Crystal record: NiCuAl2 (P4/mmm)

The starting structure is that of AlCu (Pm-3m), with half of the Cu replaced by Ni in one ordered arrangement.

How was it computed?
PBEsol: plane-wave DFT (our DFT code), gave the structure
PET-OMat-S: machine-learned potential, relaxed for itself
r2SCAN: meta-GGA DFT (our DFT code), relaxed for itself
PBE: plane-wave DFT (Quantum ESPRESSO), relaxed for itself

Computing times, on virtual CPUs of a shared Intel Xeon (Granite Rapids) server
Method | k-points | One run
PBEsol (our DFT code) | 12×12×6 | 19 s on 1 CPU
PBE (Quantum ESPRESSO) | 12×12×6 | not given
r2SCAN (our DFT code) | 12×12×6 | 31 s on 1 CPU
PET-OMat-S | n/a | under 1 s on 1 CPU
One run is the wall time to compute the 4-atom cell from scratch, at fixed geometry with those k-points, plus any analysis of its bands, orbitals and charges, which differs between methods.

The properties listed below are for a state with no moment on Ni. The Fermi velocity is from interpolated bands, which at times puts it 10 to 20% too low. The density of states is a broadened average over interpolated bands, and can be 20% or more from the value at the Fermi level itself.

What does the calculation predict?
Property | PBEsol | PET-OMat-S | r2SCAN | PBE
Formation energy (eV/atom) | −0.461 | −0.443 | −0.473 | n/a
Volume per atom (Å³) | 12.25 | 12.58 | 12.27 | 12.66
Bulk modulus (GPa) | 153 | 137 | 156 | n/a
Density of states at E_F (states/eV per atom) | 0.22 | n/a | 0.21 | 0.23
Shear modulus (GPa) | 69 | 56 | 76 | n/a
Debye temperature from elasticity (K) | 491 | 443 | 513 | n/a
Highest phonon at Γ (cm⁻¹) | 357 | 346 | 362 | n/a
Mean Fermi velocity (10⁵ m/s) | 9.3 | n/a | 9.6 | 9.2

It has no band gap in PBEsol. The force field EAM has no result, as it relaxes the parent to another structure.

What is known of its stability?
At 0 K, PBEsol finds no imaginary vibration at the zone centre.

Where are the atoms?
The crystal is tetragonal (P4/mmm). Its primitive cell in extended XYZ format, in Å:
4
Lattice="0 2.8846 0 0 0 2.8846 5.8871 0 0" pbc="T T T"
Al 4.481 0 0
Al 1.406 0 0
Ni 0 1.442 1.442
Cu 2.944 1.442 1.442